Relaxed structures: SrZn2Sn2

Films of SrZn2Sn2 with (010) faces were cut to different thicknesses. Each has the bulk's composition, and bare surfaces. The in-plane lattice was held at the bulk's, and all atoms relaxed.

SrZn2Sn2 (P21/m), relaxed in r2SCAN:
{"group": "P2_1/m", "cell": {"a": 4.655, "b": 4.601, "c": 11.322, "beta": 90.83}, "sites": [["Sn", "2e", 0.2536, 0.25, 0.4993], ["Sn", "2e", 0.2867, 0.75, 0.8702], ["Sr", "2e", 0.2348, 0.75, 0.2437], ["Zn", "2e", 0.2137, 0.25, 0.0006], ["Zn", "2e", 0.2486, 0.75, 0.6389]]}

SrZn2Sn2 (P21/m), relaxed in PBEsol:
{"group": "P2_1/m", "cell": {"a": 4.681, "b": 4.504, "c": 11.205, "beta": 91.07}, "sites": [["Sn", "2e", 0.2523, 0.25, 0.4968], ["Sn", "2e", 0.2989, 0.75, 0.8708], ["Sr", "2e", 0.2276, 0.75, 0.2465], ["Zn", "2e", 0.2005, 0.25, 0.0025], ["Zn", "2e", 0.2515, 0.75, 0.6386]]}

The (010) surface of SrZn2Sn2 (P21/m), 4.5 Å film, relaxed in r2SCAN:
10
Lattice="11.3203 0.0244 0 -0.0785 4.6525 0 0 0 15.252" pbc="T T F"
Sn 9.944 1.362 6.296
Sn 5.541 3.519 6.481
Zn 7.306 1.25 6.558
Zn 11.18 3.704 6.629
Sr 2.777 1.095 6.754
Sr 8.465 3.582 8.498
Zn 0.061 0.973 8.623
Zn 3.935 3.427 8.694
Sn 5.701 1.158 8.771
Sn 1.297 3.315 8.956

The (010) surface of SrZn2Sn2 (P21/m), 4.5 Å film, relaxed in PBEsol:
10
Lattice="11.2054 0 0 -0.0878 4.6797 0 0 0 15.252" pbc="T T F"
Sn 9.872 1.38 6.301
Sn 5.488 3.526 6.492
Zn 7.232 1.234 6.563
Zn 11.073 3.737 6.615
Sr 2.742 1.093 6.788
Sr 8.376 3.587 8.464
Zn 0.045 0.942 8.637
Zn 3.886 3.446 8.689
Sn 5.63 1.154 8.76
Sn 1.246 3.3 8.951

The (010) surface of SrZn2Sn2 (P21/m), 4.5 Å film, relaxed in r2SCAN+SOC:
10
Lattice="11.3092 0.0304 0 -0.0759 4.649 0 0 0 15.252" pbc="T T F"
Sn 9.834 1.205 6.298
Sn 5.541 3.493 6.365
Zn 7.167 1.182 6.518
Sr 2.871 1.158 6.739
Zn 11.17 3.546 6.698
Sr 8.362 3.522 8.513
Zn 0.063 1.134 8.554
Zn 4.066 3.498 8.734
Sn 5.692 1.187 8.887
Sn 1.399 3.475 8.954

The (010) surface of SrZn2Sn2 (P21/m), 6.8 Å film, relaxed in r2SCAN:
15
Lattice="11.3203 0.0244 0 -0.0785 4.6525 0 0 0 17.504" pbc="T T F"
Sn 9.882 1.253 6.196
Sn 5.577 3.51 6.213
Zn 7.198 1.199 6.386
Sr 2.94 1.161 6.574
Zn 11.021 3.601 6.713
Sn 5.772 1.191 8.752
Zn 11.078 1.171 8.752
Sn 1.527 3.458 8.752
Zn 4.254 3.497 8.752
Sr 8.347 3.542 8.752
Zn 11.021 3.601 10.791
Sr 2.94 1.161 10.93
Zn 7.198 1.199 11.118
Sn 9.882 1.253 11.308
Sn 5.577 3.51 11.291

The (010) surface of SrZn2Sn2 (P21/m), 6.8 Å film, relaxed in PBEsol:
15
Lattice="11.2054 0 0 -0.0878 4.6797 0 0 0 17.504" pbc="T T F"
Sn 9.811 1.402 6.239
Sn 5.508 3.499 6.24
Zn 7.137 1.196 6.424
Sr 2.877 1.061 6.626
Zn 10.884 3.774 6.721
Zn 11.055 1.003 8.752
Sn 5.698 1.142 8.752
Sn 1.458 3.27 8.752
Zn 4.174 3.449 8.752
Sr 8.262 3.552 8.752
Zn 10.884 3.774 10.783
Sr 2.877 1.061 10.878
Zn 7.137 1.196 11.08
Sn 9.811 1.402 11.265
Sn 5.508 3.499 11.264

The (010) surface of SrZn2Sn2 (P21/m), 6.8 Å film, relaxed in r2SCAN+SOC:
15
Lattice="11.3092 0.0304 0 -0.0759 4.649 0 0 0 17.504" pbc="T T F"
Sn 9.872 1.251 6.199
Sn 5.57 3.511 6.211
Zn 7.19 1.203 6.381
Sr 2.934 1.165 6.572
Zn 11.017 3.597 6.712
Sn 5.769 1.195 8.752
Zn 11.07 1.18 8.752
Sn 1.53 3.464 8.752
Zn 4.253 3.5 8.752
Sr 8.341 3.543 8.752
Zn 11.017 3.597 10.792
Sr 2.934 1.165 10.932
Zn 7.19 1.203 11.123
Sn 9.872 1.251 11.305
Sn 5.57 3.511 11.293

The (010) surface of SrZn2Sn2 (P21/m), 9.0 Å film, relaxed in r2SCAN:
20
Lattice="11.3203 0.0244 0 -0.0785 4.6525 0 0 0 19.7559" pbc="T T F"
Sn 5.597 3.531 6.232
Sn 9.959 1.405 6.324
Zn 7.279 1.245 6.37
Sr 2.789 1.081 6.571
Zn 11.086 3.763 6.567
Sn 5.708 1.172 8.622
Sn 1.435 3.273 8.673
Zn 4.107 3.467 8.699
Sr 8.431 3.589 8.705
Zn 11.274 0.976 8.785
Zn -0.032 3.701 10.971
Sr 2.811 1.088 11.051
Zn 7.134 1.21 11.057
Sn 9.807 1.404 11.083
Sn 5.534 3.505 11.134
Zn 0.156 0.914 13.189
Sr 8.453 3.595 13.185
Sn 1.283 3.272 13.431
Zn 3.963 3.432 13.386
Sn 5.645 1.146 13.524

The (010) surface of SrZn2Sn2 (P21/m), 9.0 Å film, relaxed in PBEsol:
20
Lattice="11.2054 0 0 -0.0878 4.6797 0 0 0 19.7559" pbc="T T F"
Sn 5.538 3.535 6.282
Zn 7.2 1.234 6.411
Sn 9.868 1.427 6.363
Sr 2.767 1.064 6.627
Zn 10.97 3.799 6.579
Sn 5.641 1.171 8.647
Sn 1.394 3.259 8.682
Zn 4.053 3.479 8.708
Sr 8.334 3.603 8.724
Zn 11.166 0.925 8.796
Sr 2.784 1.076 11.032
Zn 7.064 1.201 11.048
Zn -0.048 3.754 10.96
Sn 9.724 1.421 11.074
Sn 5.476 3.509 11.109
Sr 8.35 3.616 13.129
Zn 0.148 0.88 13.177
Zn 3.918 3.446 13.345
Sn 1.249 3.253 13.393
Sn 5.58 1.145 13.474

The (010) surface of SrZn2Sn2 (P21/m), 9.0 Å film, relaxed in r2SCAN+SOC:
20
Lattice="11.3092 0.0304 0 -0.0759 4.649 0 0 0 19.7559" pbc="T T F"
Sn 5.59 3.533 6.227
Sn 9.942 1.395 6.321
Zn 7.264 1.247 6.363
Sr 2.787 1.087 6.569
Zn 11.08 3.751 6.565
Sn 5.702 1.173 8.623
Sn 1.44 3.282 8.675
Zn 4.109 3.467 8.697
Sr 8.423 3.586 8.703
Zn 11.259 0.991 8.78
Zn -0.026 3.688 10.976
Sr 2.81 1.093 11.053
Zn 7.125 1.212 11.059
Sn 9.794 1.398 11.081
Sn 5.531 3.506 11.133
Zn 0.154 0.928 13.191
Sr 8.446 3.592 13.187
Sn 1.291 3.284 13.435
Zn 3.969 3.432 13.393
Sn 5.643 1.147 13.529
